NaLuNi6O8 (P1)

The starting structure is that of NaLuPd6O8 (Pm-3), with Pd replaced by Ni.

Method
VASP relaxed the atoms and the lattice in PBE+U, with PBE PAW potentials (O, Na_pv, Ni_pv, Lu_3), a 520 eV cutoff, Gaussian smearing of 0.05 eV, U = 6.2 eV on Ni d and 4×4×4 k-points along the computed cell's own vectors. r2SCAN was run once at that geometry, with no U, from the same starting spins. The spins are collinear and spin–orbit coupling is left out, so no moment has an orbital part. An atom's moment is the part within a sphere round it, so the atoms' moments needn't add up to the cell's. In a test, such moments on V to Ni lay typically 0.2 to 0.4 μB from measured ordered moments. In a test, a search of spin orders like the one below ended with antiparallel spins for three in four known antiferromagnets, and with parallel ones for seven in eight ferromagnets.

Computing times, on virtual CPUs of a shared Intel Xeon server
Method | k-points | Work | Runs | Total CPU time
PBE+U (VASP) | 4×4×4 | 1 cell of 16 atoms, relaxed | 14 | 16 h
r2SCAN (VASP) | 4×4×4 | 1 cell of 16 atoms, fixed geometry | 1 | 50 min
A total includes any relaxation, mostly from another method's geometry, and further runs for band edges, spin states, other properties or references, whose cells and meshes can differ.

The relaxed crystal lies within 0.1 Å of the higher symmetry Pmmm. In a test of crystals so near a higher symmetry, about one in twenty had stopped over 1 meV per atom short of its minimum. With the Lu_3 pseudopotential, Lu's bonds to O and F come out up to about 1% shorter than in all-electron runs with the same functional, and volumes up to 4% smaller. In a metal, r2SCAN tends to overstate moments. The PBE+U formation energy is against the pure elements, each relaxed by the same method but with no U on Ni. It includes the fitted corrections of Wang et al. (2021) that the Materials Project uses: −0.687 eV for each O and −2.541 eV for each Ni. In a test on known compounds, such values lay typically 0.05 eV per atom from measured enthalpies, and over 0.18 in one case of ten. It doesn't show whether the crystal is stable against other compounds.

Results
Property | Method and value
Net spin moment of the 16-atom cell | PBE+U gives 6.53 μB, r2SCAN gives 4.10 μB
Formation energy | PBE+U gives −1.407 eV/atom
Volume | PBE+U gives 10.68 Å³ per atom

In PBE+U the state given has parallel spins, and no gap or one of under 0.1 eV. Its spins started with sizes of 3 μB on Ni. The crystal was first relaxed from a start with parallel spins, and one other pattern of signs was then tried at that geometry. The first state was taken further. The other had antiparallel spins that cancel, and lay 191 meV per atom of Ni above it. An order that wasn't tried may lie lower. While the symmetry was kept, the lowest of these states had partly filled d levels and no gap. So it was relaxed again with no symmetry, which lets the d orbitals fill otherwise. That lowered it by 48 meV per atom, and gave the structure and values here. The orders weren't compared again. Any distortions of under 0.02 Å were then averaged out. The crystal started in the space group Pm-3 and ended in P1. That change may belong to this one state at 0 K, and need not be seen in a sample. r2SCAN reached another spin state than PBE+U did.

Structure
The crystal is triclinic (P1). Its 16-atom cell in POSCAR format:
NaLuNi6O8
1.0
5.6016 -0.0119 -0.0004
-0.0119 5.5627 0.0083
-0.0004 0.0083 5.4854
O Na Ni Lu
8 1 6 1
Direct
0.2337 0.7495 0.2403
0.7609 0.2382 0.2393
0.2421 0.2471 0.7624
0.765 0.7574 0.7497
0.7606 0.2394 0.756
0.2327 0.7496 0.7551
0.7663 0.756 0.2467
0.2423 0.247 0.233
0.5005 0.498 0.4979
0.7526 0.4982 0.9978
0.4999 0.9976 0.745
0.9995 0.7432 0.498
0.4999 0.9967 0.2519
0.0021 0.2625 0.4978
0.2441 0.4984 0.998
0.0002 0.9988 0.998

Spin moments in μB, in the same order of atoms:
PBE+U: 0.01 −0.02 0.00 0.00 −0.02 0.02 0.00 0.00 0.00 1.66 1.50 0.09 1.51 1.67 0.10 0.00
r2SCAN: −0.01 −0.03 −0.02 −0.02 −0.03 −0.01 −0.02 −0.02 0.00 0.82 0.98 0.40 1.00 0.77 0.41 0.00